Relaxed structures: AgCuZn2

In AgCuZn2, every Zn atom was replaced by Al, Ga or In. Each began in the structure of AgCuZn2, and the atoms and the lattice relaxed within its symmetry.

AgCuZn2 (I4/mmm), relaxed in PBEsol (our DFT code):
{"group": "I4/mmm", "cell": {"a": 3.904, "c": 7.244}, "sites": [["Ag", "2b", 0, 0, 0.5], ["Cu", "2a", 0, 0, 0], ["Zn", "4d", 0, 0.5, 0.25]]}

AgCuZn2 (I4/mmm), relaxed in r2SCAN+D3(BJ)-ATM (our DFT code):
{"group": "I4/mmm", "cell": {"a": 3.925, "c": 7.213}, "sites": [["Ag", "2b", 0, 0, 0.5], ["Cu", "2a", 0, 0, 0], ["Zn", "4d", 0, 0.5, 0.25]]}

AgCuZn2 (I4/mmm), relaxed in r2SCAN-L (VASP):
{"group": "I4/mmm", "cell": {"a": 3.964, "c": 7.346}, "sites": [["Ag", "2b", 0, 0, 0.5], ["Cu", "2a", 0, 0, 0], ["Zn", "4d", 0, 0.5, 0.25]]}

AgCuAl2 (I4/mmm), relaxed in PBEsol (our DFT code):
{"group": "I4/mmm", "cell": {"a": 3.988, "c": 7.378}, "sites": [["Ag", "2b", 0, 0, 0.5], ["Al", "4d", 0, 0.5, 0.25], ["Cu", "2a", 0, 0, 0]]}

AgCuAl2 (I4/mmm), relaxed in r2SCAN-L (VASP):
{"group": "I4/mmm", "cell": {"a": 3.945, "c": 7.677}, "sites": [["Ag", "2b", 0, 0, 0.5], ["Al", "4d", 0, 0.5, 0.25], ["Cu", "2a", 0, 0, 0]]}

AgCuGa2 (I4/mmm), unstable to distortion according to a learned potential, relaxed in PBEsol (our DFT code) (doubtful: two programs disagree under PBEsol):
{"group": "I4/mmm", "cell": {"a": 3.91, "c": 7.853}, "sites": [["Ag", "2b", 0, 0, 0.5], ["Cu", "2a", 0, 0, 0], ["Ga", "4d", 0, 0.5, 0.25]]}

AgCuGa2 (I4/mmm), unstable to distortion according to a learned potential, relaxed in r2SCAN+D3(BJ)-ATM (our DFT code):
{"group": "I4/mmm", "cell": {"a": 3.895, "c": 7.947}, "sites": [["Ag", "2b", 0, 0, 0.5], ["Cu", "2a", 0, 0, 0], ["Ga", "4d", 0, 0.5, 0.25]]}

AgCuGa2 (I4/mmm), unstable to distortion according to a learned potential, relaxed in r2SCAN-L (VASP):
{"group": "I4/mmm", "cell": {"a": 3.939, "c": 8.038}, "sites": [["Ag", "2b", 0, 0, 0.5], ["Cu", "2a", 0, 0, 0], ["Ga", "4d", 0, 0.5, 0.25]]}

AgCuIn2 (I4/mmm), unstable to distortion according to a learned potential, relaxed in PBEsol (our DFT code):
{"group": "I4/mmm", "cell": {"a": 4.3, "c": 7.92}, "sites": [["Ag", "2b", 0, 0, 0.5], ["Cu", "2a", 0, 0, 0], ["In", "4d", 0, 0.5, 0.25]]}

AgCuIn2 (I4/mmm), unstable to distortion according to a learned potential, relaxed in r2SCAN-L (VASP):
{"group": "I4/mmm", "cell": {"a": 4.367, "c": 8.106}, "sites": [["Ag", "2b", 0, 0, 0.5], ["Cu", "2a", 0, 0, 0], ["In", "4d", 0, 0.5, 0.25]]}

AgCuAl2 (I4/mmm), held on the lattice of AgCuZn2, relaxed in r2SCAN (our DFT code):
{"group": "I4/mmm", "cell": {"a": 3.94, "c": 7.241}, "sites": [["Ag", "2b", 0, 0, 0.5], ["Al", "4d", 0, 0.5, 0.25], ["Cu", "2a", 0, 0, 0]]}

AgCuAl2 (I4/mmm), held on the lattice of AgCuZn2, relaxed in PBEsol (our DFT code):
{"group": "I4/mmm", "cell": {"a": 3.903, "c": 7.248}, "sites": [["Ag", "2b", 0, 0, 0.5], ["Al", "4d", 0, 0.5, 0.25], ["Cu", "2a", 0, 0, 0]]}

AgCuAl2 (I4/mmm), held on the lattice of AgCuZn2, relaxed in r2SCAN-L (VASP):
{"group": "I4/mmm", "cell": {"a": 3.964, "c": 7.347}, "sites": [["Ag", "2b", 0, 0, 0.5], ["Al", "4d", 0, 0.5, 0.25], ["Cu", "2a", 0, 0, 0]]}
